Relaxed structures from a DFT study of β-Ga2O3 (C2/m) with Sc on 4.17% of the Ga sites (1.6×10²¹ cm⁻³); periodic array of neutral dopants, site beside 6 O, at the undoped r2SCAN lattice

They can include metastable forms, forms that only their symmetry keeps from distorting, and reference structures, such as a clean host or a free molecule. Many lattices were held, and may come from another functional.

A doped cell (23 Ga, 36 O and 1 Sc atoms), relaxed in r2SCAN on the undoped crystal's lattice:
60
Lattice="4.7396 4.5596 5.6432 -4.7396 4.5596 -5.6432 -7.5168 4.5596 5.6385" pbc="T T T"
Ga -4.033 4.536 -3.972
O -3.55 4.564 -2.196
Ga -6.832 7.599 -1.656
O -5.814 6.09 -1.37
Ga -3.914 6.074 -0.996
O -8.169 7.599 -0.357
O -2.026 3.04 -0.349
O -2.027 6.069 -0.331
O -10.226 9.118 0.345
O -4.09 4.557 0.364
O -4.094 7.599 0.4
Ga -8.349 6.075 1.036
Ga -8.349 9.123 1.036
Ga -2.2 1.51 1.057
Ga -2.2 4.57 1.057
Ga -2.215 7.599 1.071
O -0.313 1.467 1.383
O -0.313 4.612 1.383
O -6.444 6.07 1.377
O -0.306 7.599 1.388
O -6.444 9.129 1.377
Ga -5.457 7.599 1.647
Sc 0.793 3.04 1.691
Ga -5.428 4.563 1.663
Ga 0.707 6.104 1.672
O -2.547 3.04 2.209
O -2.576 6.079 2.223
O -8.706 7.599 2.197
O -2.576 9.12 2.223
O -8.741 10.66 2.189
O -4.946 4.55 3.43
O 1.189 6.075 3.447
O -4.93 7.599 3.389
O -4.946 10.648 3.43
O 1.237 3.04 3.572
Ga -2.06 6.073 3.978
Ga -8.218 7.599 3.968
Ga -2.06 9.126 3.978
Ga -8.238 10.639 3.968
O -7.218 6.075 4.242
O -7.218 9.123 4.242
O -7.233 12.159 4.249
O -1.074 4.549 4.273
O -1.073 7.599 4.272
Ga 0.826 4.565 4.648
Ga -5.287 6.086 4.55
Ga 0.837 7.599 4.597
Ga -5.287 9.113 4.55
Ga -5.324 12.159 4.597
O 2.713 4.57 5.312
O -3.395 6.056 5.276
O -3.395 9.143 5.276
O -5.388 7.599 5.866
O 0.65 6.082 6.008
O -5.486 10.64 5.988
Ga -3.56 7.599 6.639
O -1.68 7.599 7.019
Ga -0.688 6.076 7.306
O -4.001 9.099 7.832
Ga -3.498 9.119 9.611

A doped cell (23 Ga, 36 O and 1 Sc atoms), relaxed in r2SCAN on the undoped crystal's lattice:
60
Lattice="4.7396 4.5596 5.6432 -4.7396 4.5596 -5.6432 -7.5168 4.5596 5.6385" pbc="T T T"
Ga -4.038 4.555 -3.98
O -3.58 4.553 -2.207
Ga -6.837 7.597 -1.672
O -5.829 6.084 -1.39
Ga -3.924 6.083 -1.061
O -2.034 3.038 -0.362
O -8.16 7.598 -0.354
O -2.043 6.084 -0.348
O -4.081 4.566 0.336
O -4.097 7.599 0.339
O -10.23 9.108 0.348
Ga -2.21 1.516 1.036
Ga -2.21 4.559 1.037
Ga -8.326 6.101 1.037
Ga -2.215 7.597 1.047
Ga -8.327 9.096 1.038
O -0.312 1.507 1.38
O -0.313 4.571 1.379
O -6.41 6.074 1.38
O -0.305 7.599 1.367
O -6.41 9.126 1.379
Ga 0.664 3.039 1.648
Ga -5.371 4.578 1.674
Ga 0.701 6.084 1.663
Ga -5.42 7.6 1.661
O -2.579 3.038 2.197
O -2.588 6.076 2.198
O -8.686 7.598 2.201
O -2.585 9.119 2.198
O -8.733 10.544 2.255
O 1.182 3.039 3.416
O -4.942 4.56 3.449
O 1.16 6.084 3.436
O -4.933 7.6 3.433
O -4.942 10.639 3.447
Ga -2.094 6.066 3.964
Ga -8.215 7.599 3.971
Ga -2.094 9.128 3.964
Ga -8.22 10.618 4.008
O -7.233 12.159 4.224
O -1.091 4.551 4.251
O -7.214 6.086 4.274
O -1.113 7.597 4.266
O -7.213 9.112 4.272
Ga 0.815 4.554 4.582
Ga -5.314 6.08 4.59
Ga 0.805 7.598 4.592
Ga -5.313 9.121 4.589
Ga -5.321 12.159 4.594
O 2.696 4.554 5.295
O -3.427 6.018 5.262
O -3.426 9.18 5.261
O 0.659 6.071 5.977
O -5.551 7.6 5.958
O -5.491 10.65 5.991
Sc -3.579 7.598 6.739
O -1.58 7.599 7.039
Ga -0.631 6.062 7.315
O -3.992 9.212 7.898
Ga -3.481 9.141 9.651
